Relaxed structures: Rb2AuCl

In Rb2AuCl, every Cl atom was replaced by F, Br or I. Each began in the structure of Rb2AuCl, and the atoms and the lattice relaxed within its symmetry.

Rb2AuCl (R-3m), relaxed in BLYP (VASP):
{"group": "R-3m", "cell": {"a": 4.962, "c": 24.669}, "sites": [["Au", "3a", 0, 0, 0], ["Cl", "3b", 0, 0, 0.5], ["Rb", "6c", 0, 0, 0.2444]]}

Rb2AuCl (R-3m), relaxed in GAM (VASP):
{"group": "R-3m", "cell": {"a": 4.857, "c": 24.255}, "sites": [["Au", "3a", 0, 0, 0], ["Cl", "3b", 0, 0, 0.5], ["Rb", "6c", 0, 0, 0.2432]]}

Rb2AuCl (R-3m), relaxed in TPSS (VASP):
{"group": "R-3m", "cell": {"a": 4.868, "c": 24.458}, "sites": [["Au", "3a", 0, 0, 0], ["Cl", "3b", 0, 0, 0.5], ["Rb", "6c", 0, 0, 0.2446]]}

Rb2AuF (R-3m), relaxed in r2SCAN (our DFT code):
{"group": "R-3m", "cell": {"a": 4.285, "c": 22.859}, "sites": [["Au", "3a", 0, 0, 0], ["F", "3b", 0, 0, 0.5], ["Rb", "6c", 0, 0, 0.2324]]}

Rb2AuF (R-3m), relaxed in GAM (VASP):
{"group": "R-3m", "cell": {"a": 4.421, "c": 23.278}, "sites": [["Au", "3a", 0, 0, 0], ["F", "3b", 0, 0, 0.5], ["Rb", "6c", 0, 0, 0.2319]]}

Rb2AuF (R-3m), relaxed in TPSS (VASP):
{"group": "R-3m", "cell": {"a": 4.354, "c": 23.52}, "sites": [["Au", "3a", 0, 0, 0], ["F", "3b", 0, 0, 0.5], ["Rb", "6c", 0, 0, 0.2337]]}

Rb2AuBr (R-3m), relaxed in r2SCAN (our DFT code):
{"group": "R-3m", "cell": {"a": 4.893, "c": 24.263}, "sites": [["Au", "3a", 0, 0, 0], ["Br", "3b", 0, 0, 0.5], ["Rb", "6c", 0, 0, 0.2489]]}

Rb2AuBr (R-3m), relaxed in GAM (VASP):
{"group": "R-3m", "cell": {"a": 5.01, "c": 24.735}, "sites": [["Au", "3a", 0, 0, 0], ["Br", "3b", 0, 0, 0.5], ["Rb", "6c", 0, 0, 0.2475]]}

Rb2AuBr (R-3m), relaxed in TPSS (VASP):
{"group": "R-3m", "cell": {"a": 5.014, "c": 24.843}, "sites": [["Au", "3a", 0, 0, 0], ["Br", "3b", 0, 0, 0.5], ["Rb", "6c", 0, 0, 0.2481]]}

Rb2AuI (R-3m), relaxed in r2SCAN (our DFT code):
{"group": "R-3m", "cell": {"a": 5.081, "c": 24.931}, "sites": [["Au", "3a", 0, 0, 0], ["I", "3b", 0, 0, 0.5], ["Rb", "6c", 0, 0, 0.2546]]}

Rb2AuI (R-3m), relaxed in BLYP (VASP):
{"group": "R-3m", "cell": {"a": 5.303, "c": 25.995}, "sites": [["Au", "3a", 0, 0, 0], ["I", "3b", 0, 0, 0.5], ["Rb", "6c", 0, 0, 0.2533]]}

Rb2AuI (R-3m), relaxed in GAM (VASP):
{"group": "R-3m", "cell": {"a": 5.199, "c": 25.515}, "sites": [["Au", "3a", 0, 0, 0], ["I", "3b", 0, 0, 0.5], ["Rb", "6c", 0, 0, 0.253]]}

Rb2AuI (R-3m), relaxed in TPSS (VASP):
{"group": "R-3m", "cell": {"a": 5.209, "c": 25.565}, "sites": [["Au", "3a", 0, 0, 0], ["I", "3b", 0, 0, 0.5], ["Rb", "6c", 0, 0, 0.2534]]}

Rb2AuBr (R-3m), held on the lattice of Rb2AuCl, relaxed in r2SCAN (our DFT code):
{"group": "R-3m", "cell": {"a": 4.76, "c": 23.878}, "sites": [["Au", "3a", 0, 0, 0], ["Br", "3b", 0, 0, 0.5], ["Rb", "6c", 0, 0, 0.2492]]}

Rb2AuBr (R-3m), held on the lattice of Rb2AuCl, relaxed in GAM (VASP):
{"group": "R-3m", "cell": {"a": 4.857, "c": 24.254}, "sites": [["Au", "3a", 0, 0, 0], ["Br", "3b", 0, 0, 0.5], ["Rb", "6c", 0, 0, 0.2478]]}

Rb2AuBr (R-3m), held on the lattice of Rb2AuCl, relaxed in TPSS (VASP):
{"group": "R-3m", "cell": {"a": 4.868, "c": 24.459}, "sites": [["Au", "3a", 0, 0, 0], ["Br", "3b", 0, 0, 0.5], ["Rb", "6c", 0, 0, 0.2485]]}
